CoAuCu2Sn4 (P3m1)

The starting structure is that of SnCu (P6_3/mmc), with 1/4 of the Cu replaced by Co and 1/4 of the Cu replaced by Au in one ordered arrangement.

We optimised the atoms and lattice with plane-wave PBE in VASP, keeping the symmetry. For comparison we relaxed it with the machine-learned potential PET-OMat-S and WC (GPAW).

Computing times, on virtual CPUs of a shared server
Method | k-points | One run
PBE (VASP) | 10×10×3 | not given
WC (GPAW) | 10×10×3 | 1.7 min on 6 CPUs
r2SCAN (GPAW) | 10×10×3 | 17 min on 8 CPUs
PET-OMat-S | n/a | under 1 s on 1 CPU
One run is the wall time to compute the 8-atom cell from scratch, at fixed geometry with those k-points, plus any analysis of its bands, orbitals and charges, which differs between methods.

The density of states is a broadened average over interpolated bands, and can be 20% or more from the value at the Fermi level itself. The properties listed below are for a state with no moment on Co.

Property | Method and value
Formation energy (eV/atom) | PBE gives −0.068, PET-OMat-S gives −0.071, WC gives −0.125
Bulk modulus (GPa) | PET-OMat-S gives 84
Density of states within 0.4 eV of E_F (states/eV per atom) | PBE gives 0.48, WC gives 0.44

At 0 K, PET-OMat-S finds no imaginary vibration in a supercell of 32 atoms.

The crystal is trigonal, P3m1 (No. 156), with a = 4.133 Å, c = 10.625 Å. Its sites are Co 1a (0, 0, 0.9918); Cu 1a (0, 0, 0.5097), 1a (0, 0, 0.7542); Sn 1b (1/3, 2/3, 0.0942), 1c (2/3, 1/3, 0.3909), 1b (1/3, 2/3, 0.6301), 1c (2/3, 1/3, 0.8830); Au 1a (0, 0, 0.2460).